Relaxed structures: UAsS

In UAsS, every As atom was replaced by P or Sb. Each began in the structure of UAsS, and the atoms and the lattice relaxed within its symmetry.

UAsS (I4/mmm), spin-polarized, relaxed in N12 (VASP):
{"group": "I4/mmm", "cell": {"a": 3.82, "c": 15.761}, "sites": [["As", "4c", 0, 0.5, 0], ["S", "4e", 0, 0, 0.3176], ["U", "4e", 0, 0, 0.1427]]}

UPS (I4/mmm), spin-polarized, relaxed in N12 (VASP):
{"group": "I4/mmm", "cell": {"a": 3.71, "c": 15.344}, "sites": [["P", "4c", 0, 0.5, 0], ["S", "4e", 0, 0, 0.3172], ["U", "4e", 0, 0, 0.1339]]}

USbS (I4/mmm), spin-polarized, relaxed in N12 (VASP):
{"group": "I4/mmm", "cell": {"a": 4.004, "c": 16.599}, "sites": [["S", "4e", 0, 0, 0.3184], ["Sb", "4c", 0, 0.5, 0], ["U", "4e", 0, 0, 0.1563]]}
